Relaxed structures: PtAu

The crystal structure of PtAu was changed from P-6m2 to CuPt type or CsCl type. The composition was held, and the atoms and the lattice relaxed within each structure's symmetry.

PtAu (P-6m2), relaxed in PBE (VASP):
{"group": "P-6m2", "cell": {"a": 2.825, "c": 4.846}, "sites": [["Au", "1b", 0, 0, 0.5], ["Pt", "1e", "2/3", "1/3", 0]]}

PtAu (P-6m2), relaxed in PW91 (Quantum ESPRESSO):
{"group": "P-6m2", "cell": {"a": 2.823, "c": 4.848}, "sites": [["Au", "1b", 0, 0, 0.5], ["Pt", "1e", "2/3", "1/3", 0]]}

PtAu (P-6m2), relaxed in r2SCAN (GPAW):
{"group": "P-6m2", "cell": {"a": 2.815, "c": 4.834}, "sites": [["Au", "1b", 0, 0, 0.5], ["Pt", "1e", "2/3", "1/3", 0]]}

PtAu (R-3m), relaxed in PBE (VASP):
{"group": "R-3m", "cell": {"a": 2.848, "c": 14.239}, "sites": [["Au", "3a", 0, 0, 0], ["Pt", "3b", 0, 0, 0.5]]}

PtAu (Pm-3m), unstable to distortion according to a learned potential, relaxed in PBE (VASP):
{"group": "Pm-3m", "cell": {"a": 3.225}, "sites": [["Au", "1b", 0.5, 0.5, 0.5], ["Pt", "1a", 0, 0, 0]]}

PtAu (Pm-3m), unstable to distortion according to a learned potential, relaxed in PW91 (Quantum ESPRESSO):
{"group": "Pm-3m", "cell": {"a": 3.224}, "sites": [["Au", "1b", 0.5, 0.5, 0.5], ["Pt", "1a", 0, 0, 0]]}

PtAu (Pm-3m), unstable to distortion according to a learned potential, relaxed in r2SCAN (GPAW):
{"group": "Pm-3m", "cell": {"a": 3.216}, "sites": [["Au", "1b", 0.5, 0.5, 0.5], ["Pt", "1a", 0, 0, 0]]}
